Relaxed structures: LaYSc2O6

In LaYSc2O6, every La atom was replaced by Al, Ti or Lu. Each began in the structure of LaYSc2O6, and the atoms and the lattice relaxed within its symmetry.

LaYSc2O6 (R32), unstable to distortion according to a learned potential, relaxed in r2SCAN (VASP):
{"group": "R32", "cell": {"a": 5.709, "c": 13.763}, "sites": [["La", "3b", 0, 0, 0.5], ["O", "9d", 0, 0.3862, 0], ["O", "9e", 0, 0.5917, 0.5], ["Sc", "6c", 0, 0, 0.2505], ["Y", "3a", 0, 0, 0]]}

AlYSc2O6 (R32), unstable to distortion according to a learned potential, relaxed in PBE (VASP):
{"group": "R32", "cell": {"a": 5.448, "c": 14.264}, "sites": [["Al", "3b", 0, 0, 0.5], ["O", "9d", 0, 0.3891, 0], ["O", "9e", 0, 0.6719, 0.5], ["Sc", "6c", 0, 0, 0.251], ["Y", "3a", 0, 0, 0]]}

LuYSc2O6 (R32), unstable to distortion according to a learned potential, relaxed in PBE (VASP):
{"group": "R32", "cell": {"a": 5.653, "c": 13.728}, "sites": [["Lu", "3b", 0, 0, 0.5], ["O", "9d", 0, 0.3859, 0], ["O", "9e", 0, 0.6192, 0.5], ["Sc", "6c", 0, 0, 0.2499], ["Y", "3a", 0, 0, 0]]}

LuYSc2O6 (R32), held on the lattice of LaYSc2O6, relaxed in r2SCAN (VASP):
{"group": "R32", "cell": {"a": 5.709, "c": 13.764}, "sites": [["Lu", "3b", 0, 0, 0.5], ["O", "9d", 0, 0.385, 0], ["O", "9e", 0, 0.6209, 0.5], ["Sc", "6c", 0, 0, 0.2499], ["Y", "3a", 0, 0, 0]]}

LuYSc2O6 (R32), held on the lattice of LaYSc2O6, relaxed in PBE (VASP):
{"group": "R32", "cell": {"a": 5.733, "c": 13.877}, "sites": [["Lu", "3b", 0, 0, 0.5], ["O", "9d", 0, 0.3839, 0], ["O", "9e", 0, 0.6212, 0.5], ["Sc", "6c", 0, 0, 0.2499], ["Y", "3a", 0, 0, 0]]}
